Relaxed structures: CuCl

A uniaxial stress strained CuCl along [110]. Positive strain is tensile. The atoms and the rest of the lattice relaxed, so that the only stress is the imposed one.

CuCl (F-43m), +1.5% uniaxial strain along [110], relaxed in PBE (VASP):
{"group": "Imm2", "cell": {"a": 3.839, "b": 3.894, "c": 5.359}, "sites": [["Cl", "2b", 0, 0.5, 0.7524], ["Cu", "2a", 0, 0, 0.9976]]}

CuCl (F-43m), +3% uniaxial strain along [110], relaxed in PBE (VASP) (doubtful):
{"group": "Imm2", "cell": {"a": 3.841, "b": 3.952, "c": 5.293}, "sites": [["Cl", "2b", 0, 0.5, 0.7549], ["Cu", "2a", 0, 0, 0.9951]]}

CuCl (F-43m), +4.5% uniaxial strain along [110], relaxed in PBE (VASP):
{"group": "Imm2", "cell": {"a": 3.845, "b": 4.009, "c": 5.224}, "sites": [["Cl", "2b", 0, 0.5, 0.243], ["Cu", "2a", 0, 0, 0.007]]}

CuCl (F-43m), +4.5% uniaxial strain along [110], other dimensions held, relaxed in PBE (VASP):
{"group": "Imm2", "cell": {"a": 3.837, "b": 4.009, "c": 5.426}, "sites": [["Cl", "2b", 0, 0.5, 0.2431], ["Cu", "2a", 0, 0, 0.0069]]}
